Relaxed structures from a DFT study of interstitial P in MoS2 (P63/mmc)

They can include metastable forms and reference structures, such as a clean host or a free molecule. Learned potentials proposed many of the starting structures, and made any amorphous part.

A periodic cell (Mo18PS36, net moment 1 μB), relaxed in HSE06:
55
Lattice="9.5196 0 0 4.7598 8.2442 0 0 0 12.4361" pbc="T T T"
S 1.599 0.904 1.437
S 4.756 0.897 1.449
S 7.922 0.901 1.432
S 6.333 3.66 1.447
S 9.522 3.669 1.438
S 4.756 6.391 1.447
S 7.943 6.41 1.44
S 11.095 6.405 1.449
S 3.183 3.661 1.453
Mo 3.182 1.827 2.975
Mo 6.333 1.819 2.966
Mo 9.511 1.817 2.952
Mo 4.757 4.568 2.994
Mo 7.917 4.584 2.962
Mo 11.115 4.576 2.974
Mo 6.349 7.298 2.962
Mo 9.516 7.316 2.995
Mo 12.683 7.307 2.967
S 1.614 0.87 4.448
S 9.503 3.703 4.449
S 4.765 0.913 4.522
S 7.903 0.888 4.462
S 3.174 3.657 4.527
S 6.351 3.654 4.518
S 4.76 6.407 4.518
S 7.926 6.4 4.518
S 11.114 6.404 4.523
S 9.725 1.954 6.348
S 4.749 4.578 7.946
S 3.15 1.812 7.975
S 6.36 1.809 7.967
S 7.944 4.575 7.969
S 11.078 4.575 7.973
S 9.505 7.322 7.96
S 6.345 7.35 7.971
S 12.678 7.354 7.966
P 9.498 1.817 8.249
Mo 4.755 0.926 9.493
Mo 3.165 3.662 9.486
Mo 6.343 3.659 9.482
Mo 4.752 6.42 9.482
Mo 7.911 6.404 9.496
Mo 11.111 6.408 9.493
Mo 1.655 0.884 9.585
Mo 7.86 0.877 9.583
Mo 9.522 3.746 9.579
S 4.755 4.58 10.998
S 9.509 7.323 11.009
S 9.514 1.834 11.062
S 3.216 1.858 11.061
S 6.29 1.858 11.056
S 7.877 4.6 11.051
S 11.146 4.604 11.058
S 6.335 7.272 11.055
S 12.685 7.27 11.056

A periodic cell (Mo18PS36, charge -1), relaxed in HSE06:
55
Lattice="9.5196 0 0 4.7598 8.2442 0 0 0 12.4361" pbc="T T T"
S 1.596 0.903 1.418
S 4.757 0.894 1.429
S 7.922 0.901 1.419
S 3.185 3.665 1.437
S 6.334 3.661 1.437
S 9.52 3.665 1.419
S 4.757 6.392 1.437
S 7.941 6.407 1.429
S 11.092 6.407 1.431
Mo 3.18 1.821 2.947
Mo 6.33 1.818 2.948
Mo 9.514 1.818 2.94
Mo 7.926 4.579 2.947
Mo 11.106 4.577 2.949
Mo 6.351 7.305 2.946
Mo 12.68 7.306 2.949
Mo 4.758 4.569 2.976
Mo 9.513 7.315 2.976
S 1.628 0.881 4.432
S 7.893 0.884 4.438
S 9.518 3.703 4.437
S 4.758 0.91 4.504
S 6.352 3.649 4.502
S 3.169 3.653 4.504
S 4.758 6.411 4.502
S 7.925 6.398 4.503
S 11.107 6.401 4.505
S 9.547 1.837 6.382
S 3.137 1.811 7.989
S 6.377 1.81 7.986
S 4.761 4.585 7.953
S 7.964 4.568 7.988
S 11.07 4.565 7.989
S 9.511 7.325 7.976
S 6.347 7.369 7.989
S 12.688 7.37 7.986
P 9.522 1.837 8.265
Mo 4.761 0.934 9.504
Mo 3.178 3.67 9.49
Mo 6.351 3.665 9.492
Mo 4.76 6.423 9.493
Mo 7.914 6.406 9.51
Mo 11.121 6.41 9.504
Mo 1.653 0.884 9.623
Mo 7.876 0.887 9.616
Mo 9.52 3.745 9.619
S 4.761 4.584 11.005
S 9.516 7.327 11.014
S 9.518 1.836 11.098
S 3.23 1.872 11.068
S 6.292 1.865 11.067
S 7.87 4.607 11.068
S 11.168 4.61 11.066
S 6.338 7.266 11.07
S 12.693 7.27 11.066

A periodic cell (Mo18PS36, charge -3), relaxed in HSE06:
55
Lattice="9.5196 0 0 4.7598 8.2442 0 0 0 12.4361" pbc="T T T"
P 14.273 8.236 0.003
S 7.963 0.908 1.635
S 4.759 6.48 1.6
S 1.575 0.917 1.655
S 4.762 0.944 1.681
S 3.197 3.664 1.686
S 6.335 3.662 1.684
S 9.521 3.653 1.668
S 7.925 6.415 1.663
S 11.105 6.414 1.663
Mo 9.519 1.822 3.217
Mo 7.928 4.571 3.192
Mo 11.104 4.569 3.188
Mo 6.334 7.337 3.205
Mo 9.509 7.338 3.182
Mo 12.69 7.33 3.196
Mo 3.163 1.832 3.251
Mo 6.344 1.844 3.255
Mo 4.771 4.571 3.264
S 7.938 0.91 4.745
S 9.521 3.678 4.729
S 4.758 6.426 4.74
S 7.943 6.409 4.717
S 11.085 6.406 4.714
S 1.576 0.908 4.758
S 4.758 0.91 4.752
S 3.162 3.672 4.752
S 6.369 3.674 4.756
S 3.192 1.837 7.714
S 6.335 1.833 7.712
S 9.52 1.819 7.689
S 4.758 4.565 7.702
S 7.913 4.57 7.678
S 11.115 4.572 7.678
S 6.339 7.331 7.684
S 9.52 7.332 7.677
S 12.703 7.334 7.669
Mo 1.589 0.913 9.23
Mo 4.769 0.903 9.245
Mo 7.942 0.904 9.224
Mo 3.173 3.675 9.24
Mo 6.352 3.671 9.239
Mo 9.511 3.672 9.175
Mo 4.757 6.422 9.214
Mo 7.934 6.401 9.177
Mo 11.118 6.414 9.175
S 7.942 4.584 10.748
S 11.085 4.585 10.746
S 3.173 1.828 10.765
S 6.352 1.827 10.765
S 9.519 1.787 10.801
S 4.758 4.589 10.761
S 6.316 7.336 10.794
S 9.519 7.299 10.751
S 12.713 7.333 10.788

A periodic cell (Mo18PS36, charge -2, net moment 1 μB), relaxed in HSE06:
55
Lattice="9.5196 0 0 4.7598 8.2442 0 0 0 12.4361" pbc="T T T"
P 4.753 8.235 0.004
S 7.969 0.905 1.63
S 4.761 6.479 1.609
S 1.595 0.93 1.673
S 4.756 0.938 1.675
S 3.187 3.658 1.676
S 6.33 3.657 1.67
S 9.518 3.655 1.662
S 7.926 6.415 1.658
S 11.099 6.412 1.659
Mo 6.344 1.837 3.236
Mo 9.528 1.827 3.214
Mo 4.762 4.575 3.235
Mo 7.922 4.572 3.183
Mo 11.1 4.569 3.187
Mo 6.347 7.343 3.204
Mo 9.507 7.332 3.185
Mo 12.687 7.331 3.189
Mo 3.174 1.838 3.254
S 4.767 0.904 4.749
S 7.939 0.912 4.736
S 3.164 3.683 4.748
S 6.35 3.667 4.739
S 9.515 3.679 4.725
S 4.759 6.424 4.727
S 7.94 6.404 4.718
S 11.087 6.405 4.713
S 1.584 0.914 4.761
S 3.191 1.838 7.715
S 6.339 1.839 7.712
S 9.52 1.82 7.701
S 4.764 4.565 7.705
S 7.93 4.577 7.692
S 11.114 4.561 7.682
S 6.339 7.331 7.694
S 9.512 7.339 7.68
S 12.695 7.33 7.668
Mo 1.591 0.913 9.239
Mo 4.772 0.91 9.244
Mo 7.932 0.899 9.225
Mo 3.177 3.675 9.242
Mo 6.357 3.672 9.246
Mo 9.519 3.668 9.2
Mo 4.749 6.418 9.216
Mo 7.935 6.408 9.195
Mo 11.107 6.407 9.174
S 3.179 1.831 10.77
S 6.353 1.828 10.771
S 9.518 1.781 10.804
S 4.76 4.588 10.767
S 7.947 4.588 10.761
S 11.094 4.588 10.755
S 6.311 7.339 10.798
S 9.524 7.306 10.756
S 12.688 7.318 10.764

A periodic cell (Mo18PS36, charge +1, net moment 2 μB), relaxed in HSE06:
55
Lattice="9.5196 0 0 4.7598 8.2442 0 0 0 12.4361" pbc="T T T"
P 14.273 8.239 0.001
S 4.753 0.921 1.63
S 7.964 0.915 1.608
S 3.173 3.658 1.627
S 6.338 3.661 1.61
S 9.516 3.666 1.627
S 7.932 6.41 1.624
S 11.093 6.407 1.624
S 4.766 6.463 1.594
S 1.605 0.936 1.653
Mo 12.682 7.329 3.15
Mo 3.189 1.844 3.189
Mo 6.336 1.84 3.159
Mo 9.524 1.838 3.175
Mo 4.76 4.573 3.152
Mo 7.917 4.572 3.151
Mo 11.101 4.574 3.157
Mo 6.355 7.335 3.167
Mo 9.51 7.325 3.157
S 1.594 0.921 4.711
S 4.774 0.91 4.705
S 7.926 0.917 4.688
S 3.18 3.685 4.703
S 6.328 3.662 4.689
S 9.511 3.675 4.696
S 4.756 6.413 4.679
S 7.933 6.403 4.694
S 11.1 6.409 4.689
S 3.179 1.835 7.741
S 6.346 1.841 7.736
S 4.768 4.569 7.734
S 7.95 4.582 7.74
S 11.099 4.559 7.726
S 6.353 7.327 7.742
S 9.505 7.335 7.724
S 12.685 7.324 7.719
S 9.523 1.831 7.75
Mo 11.09 6.4 9.24
Mo 1.597 0.915 9.28
Mo 4.769 0.919 9.273
Mo 7.925 0.91 9.263
Mo 3.178 3.67 9.273
Mo 6.362 3.672 9.278
Mo 9.52 3.671 9.277
Mo 4.755 6.406 9.255
Mo 7.943 6.404 9.27
S 3.186 1.838 10.806
S 6.347 1.834 10.806
S 9.514 1.786 10.834
S 4.763 4.579 10.802
S 7.941 4.583 10.819
S 11.106 4.586 10.803
S 6.317 7.329 10.82
S 9.526 7.322 10.8
S 12.674 7.308 10.777

A periodic cell (Mo18PS36, charge +1), relaxed in DD-RSH-CAM:
55
Lattice="9.5196 0 0 4.7598 8.2442 0 0 0 12.4361" pbc="T T T"
S 9.519 3.666 1.44
S 1.592 0.907 1.481
S 4.757 0.906 1.501
S 7.925 0.904 1.482
S 3.197 3.646 1.474
S 6.322 3.643 1.473
S 4.76 6.402 1.5
S 7.925 6.433 1.47
S 11.113 6.431 1.471
Mo 3.164 1.822 3.024
Mo 6.343 1.819 3.024
Mo 9.513 1.823 2.988
Mo 4.757 4.564 3.022
Mo 7.903 4.591 2.962
Mo 11.127 4.589 2.963
Mo 6.341 7.324 3.022
Mo 9.515 7.312 3.02
Mo 12.69 7.32 3.021
S 9.518 3.727 4.393
S 1.574 0.917 4.55
S 7.942 0.913 4.547
S 3.164 3.663 4.545
S 6.358 3.661 4.544
S 7.925 6.398 4.543
S 11.112 6.396 4.544
S 4.758 0.904 4.557
S 4.761 6.402 4.558
S 9.506 2.808 6.777
S 3.168 1.792 7.938
S 6.343 1.783 7.94
S 4.761 4.563 7.916
S 7.841 4.653 7.899
S 11.196 4.657 7.913
S 6.361 7.283 7.929
S 9.52 7.317 7.941
S 12.683 7.293 7.938
P 9.519 1.456 8.144
Mo 9.524 3.657 9.318
Mo 3.182 3.643 9.445
Mo 6.349 3.636 9.441
Mo 1.684 0.813 9.541
Mo 4.755 0.91 9.476
Mo 4.765 6.389 9.473
Mo 7.925 6.392 9.476
Mo 11.119 6.399 9.481
Mo 7.842 0.826 9.55
S 7.965 4.52 10.939
S 11.071 4.522 10.943
S 3.203 1.846 11.032
S 6.304 1.841 11.034
S 9.525 1.823 10.955
S 4.766 4.545 10.978
S 6.356 7.234 11.049
S 9.516 7.303 11.005
S 12.692 7.245 11.05

A periodic cell (Mo18PS36, net moment 1 μB), relaxed in DD-RSH-CAM:
55
Lattice="9.5196 0 0 4.7598 8.2442 0 0 0 12.4361" pbc="T T T"
S 1.599 0.904 1.436
S 4.756 0.896 1.449
S 7.923 0.901 1.431
S 6.335 3.66 1.446
S 9.522 3.669 1.437
S 4.756 6.391 1.447
S 7.943 6.41 1.44
S 11.095 6.405 1.448
S 3.183 3.661 1.452
Mo 3.181 1.827 2.974
Mo 6.332 1.819 2.965
Mo 9.511 1.817 2.951
Mo 4.757 4.568 2.992
Mo 7.918 4.585 2.961
Mo 11.114 4.576 2.973
Mo 6.349 7.298 2.962
Mo 9.516 7.315 2.994
Mo 12.683 7.306 2.966
S 1.614 0.871 4.445
S 9.504 3.703 4.448
S 4.765 0.913 4.521
S 7.904 0.888 4.46
S 3.175 3.658 4.526
S 6.351 3.654 4.516
S 4.76 6.407 4.516
S 7.926 6.4 4.518
S 11.114 6.403 4.522
S 9.714 1.947 6.346
S 4.749 4.578 7.947
S 3.149 1.811 7.976
S 6.36 1.809 7.968
S 7.944 4.575 7.971
S 11.078 4.575 7.974
S 9.505 7.322 7.962
S 6.346 7.351 7.973
S 12.678 7.354 7.968
P 9.498 1.815 8.249
Mo 4.755 0.927 9.494
Mo 3.166 3.661 9.487
Mo 6.343 3.659 9.482
Mo 4.753 6.421 9.483
Mo 7.912 6.404 9.498
Mo 11.112 6.408 9.494
Mo 1.656 0.884 9.588
Mo 7.86 0.877 9.585
Mo 9.523 3.747 9.58
S 4.755 4.581 10.998
S 9.51 7.323 11.01
S 9.514 1.835 11.063
S 3.217 1.858 11.063
S 6.29 1.858 11.056
S 7.876 4.6 11.052
S 11.147 4.605 11.059
S 6.336 7.271 11.056
S 12.685 7.27 11.057

A periodic cell (Mo18PS36, charge -1), relaxed in DD-RSH-CAM:
55
Lattice="9.5196 0 0 4.7598 8.2442 0 0 0 12.4361" pbc="T T T"
S 1.596 0.903 1.417
S 4.757 0.895 1.429
S 7.922 0.901 1.419
S 3.185 3.665 1.437
S 6.335 3.662 1.437
S 9.52 3.665 1.418
S 4.757 6.393 1.437
S 7.941 6.407 1.428
S 11.092 6.407 1.431
Mo 3.18 1.821 2.947
Mo 6.33 1.818 2.948
Mo 9.514 1.818 2.939
Mo 7.926 4.58 2.947
Mo 11.105 4.577 2.949
Mo 6.351 7.306 2.946
Mo 12.68 7.306 2.949
Mo 4.758 4.569 2.975
Mo 9.513 7.315 2.976
S 1.628 0.881 4.432
S 7.894 0.884 4.438
S 9.518 3.703 4.437
S 4.758 0.91 4.503
S 6.352 3.649 4.501
S 3.17 3.653 4.503
S 4.758 6.411 4.501
S 7.926 6.399 4.503
S 11.107 6.401 4.504
S 9.547 1.837 6.379
S 3.137 1.811 7.99
S 6.377 1.809 7.987
S 4.761 4.585 7.954
S 7.964 4.568 7.988
S 11.07 4.565 7.99
S 9.51 7.325 7.977
S 6.347 7.369 7.99
S 12.688 7.37 7.987
P 9.522 1.837 8.265
Mo 4.761 0.934 9.504
Mo 3.179 3.67 9.49
Mo 6.351 3.666 9.492
Mo 4.76 6.423 9.493
Mo 7.914 6.406 9.511
Mo 11.121 6.41 9.504
Mo 1.654 0.884 9.624
Mo 7.876 0.887 9.617
Mo 9.52 3.746 9.62
S 4.761 4.584 11.005
S 9.516 7.326 11.014
S 9.518 1.836 11.098
S 3.23 1.873 11.068
S 6.292 1.865 11.067
S 7.87 4.607 11.068
S 11.168 4.61 11.066
S 6.337 7.266 11.07
S 12.693 7.27 11.067

A periodic cell (Mo18PS36, charge -3), relaxed in DD-RSH-CAM:
55
Lattice="9.5196 0 0 4.7598 8.2442 0 0 0 12.4361" pbc="T T T"
P 14.273 8.236 0.003
S 7.964 0.906 1.639
S 4.758 6.481 1.606
S 1.573 0.916 1.659
S 4.762 0.944 1.682
S 3.197 3.665 1.688
S 6.335 3.662 1.686
S 9.521 3.653 1.671
S 7.925 6.415 1.666
S 11.106 6.415 1.667
Mo 9.519 1.823 3.222
Mo 7.928 4.572 3.194
Mo 11.104 4.569 3.19
Mo 6.335 7.336 3.21
Mo 9.509 7.339 3.184
Mo 12.691 7.33 3.203
Mo 3.163 1.832 3.252
Mo 6.345 1.844 3.256
Mo 4.77 4.571 3.266
S 7.938 0.911 4.748
S 9.521 3.679 4.732
S 4.758 6.424 4.743
S 7.944 6.409 4.719
S 11.084 6.406 4.717
S 1.577 0.909 4.76
S 4.758 0.91 4.753
S 3.162 3.672 4.753
S 6.369 3.673 4.757
S 3.193 1.837 7.711
S 6.334 1.833 7.71
S 9.519 1.82 7.686
S 4.758 4.564 7.699
S 7.913 4.571 7.676
S 11.115 4.572 7.678
S 6.34 7.33 7.681
S 9.521 7.331 7.676
S 12.702 7.334 7.667
Mo 1.588 0.913 9.224
Mo 4.769 0.903 9.244
Mo 7.942 0.906 9.219
Mo 3.173 3.675 9.239
Mo 6.352 3.671 9.237
Mo 9.511 3.673 9.173
Mo 4.758 6.421 9.209
Mo 7.933 6.401 9.176
Mo 11.118 6.413 9.175
S 7.942 4.584 10.746
S 11.085 4.584 10.743
S 9.519 7.299 10.749
S 3.172 1.827 10.761
S 6.353 1.826 10.762
S 9.52 1.786 10.797
S 4.757 4.589 10.758
S 6.315 7.338 10.789
S 12.714 7.334 10.783

A periodic cell (Mo18PS36, charge -2, net moment 1 μB), relaxed in DD-RSH-CAM:
55
Lattice="9.5196 0 0 4.7598 8.2442 0 0 0 12.4361" pbc="T T T"
P 4.753 8.235 0.004
S 7.97 0.904 1.633
S 4.76 6.481 1.612
S 1.594 0.929 1.676
S 4.757 0.938 1.676
S 3.187 3.659 1.678
S 6.331 3.657 1.672
S 9.518 3.655 1.665
S 7.926 6.415 1.661
S 11.1 6.412 1.661
Mo 6.344 1.837 3.237
Mo 9.528 1.827 3.218
Mo 4.762 4.574 3.236
Mo 7.922 4.572 3.185
Mo 11.1 4.569 3.188
Mo 6.348 7.343 3.208
Mo 9.507 7.332 3.186
Mo 12.687 7.331 3.192
Mo 3.173 1.837 3.255
S 7.939 0.912 4.737
S 3.164 3.683 4.748
S 6.35 3.667 4.74
S 9.515 3.68 4.727
S 4.759 6.424 4.728
S 7.941 6.404 4.719
S 11.087 6.405 4.715
S 1.584 0.914 4.763
S 4.767 0.904 4.75
S 3.191 1.838 7.714
S 6.338 1.839 7.71
S 9.519 1.82 7.7
S 4.763 4.564 7.703
S 7.93 4.577 7.691
S 11.114 4.561 7.681
S 6.34 7.33 7.692
S 9.512 7.339 7.679
S 12.695 7.33 7.666
Mo 1.592 0.913 9.236
Mo 4.772 0.91 9.243
Mo 7.931 0.9 9.222
Mo 3.177 3.674 9.24
Mo 6.358 3.672 9.245
Mo 9.518 3.669 9.198
Mo 4.75 6.417 9.212
Mo 7.935 6.408 9.194
Mo 11.107 6.408 9.173
S 3.179 1.831 10.768
S 6.353 1.828 10.768
S 9.518 1.779 10.801
S 4.76 4.588 10.764
S 7.947 4.588 10.759
S 11.094 4.588 10.753
S 6.31 7.339 10.795
S 9.524 7.306 10.754
S 12.69 7.318 10.76

A periodic cell (Mo18PS36, charge +1, net moment 2 μB), relaxed in DD-RSH-CAM:
55
Lattice="9.5196 0 0 4.7598 8.2442 0 0 0 12.4361" pbc="T T T"
P 14.273 8.239 0.001
S 4.753 0.922 1.63
S 7.964 0.915 1.608
S 3.173 3.659 1.627
S 6.338 3.661 1.61
S 9.516 3.666 1.628
S 7.932 6.41 1.625
S 11.093 6.407 1.624
S 4.766 6.463 1.594
S 1.605 0.936 1.653
Mo 12.682 7.329 3.15
Mo 3.189 1.844 3.189
Mo 6.336 1.84 3.159
Mo 9.524 1.838 3.175
Mo 4.759 4.573 3.152
Mo 7.917 4.572 3.151
Mo 11.101 4.574 3.157
Mo 6.354 7.335 3.167
Mo 9.51 7.325 3.157
S 1.595 0.921 4.71
S 4.774 0.91 4.705
S 7.926 0.917 4.687
S 3.18 3.685 4.703
S 6.328 3.662 4.689
S 9.511 3.676 4.695
S 4.756 6.413 4.678
S 7.933 6.403 4.693
S 11.1 6.41 4.689
S 3.179 1.835 7.741
S 6.346 1.841 7.737
S 4.767 4.569 7.734
S 7.95 4.582 7.74
S 11.099 4.559 7.726
S 6.353 7.327 7.742
S 9.505 7.334 7.725
S 12.685 7.324 7.72
S 9.523 1.831 7.751
Mo 11.09 6.4 9.24
Mo 1.597 0.915 9.28
Mo 4.769 0.92 9.273
Mo 7.925 0.91 9.263
Mo 3.178 3.67 9.273
Mo 6.362 3.672 9.278
Mo 9.52 3.671 9.277
Mo 4.755 6.406 9.255
Mo 7.943 6.404 9.27
S 3.186 1.837 10.806
S 6.347 1.834 10.805
S 9.513 1.786 10.833
S 4.763 4.578 10.802
S 7.941 4.583 10.819
S 11.106 4.586 10.802
S 6.317 7.328 10.82
S 9.526 7.322 10.799
S 12.674 7.308 10.776
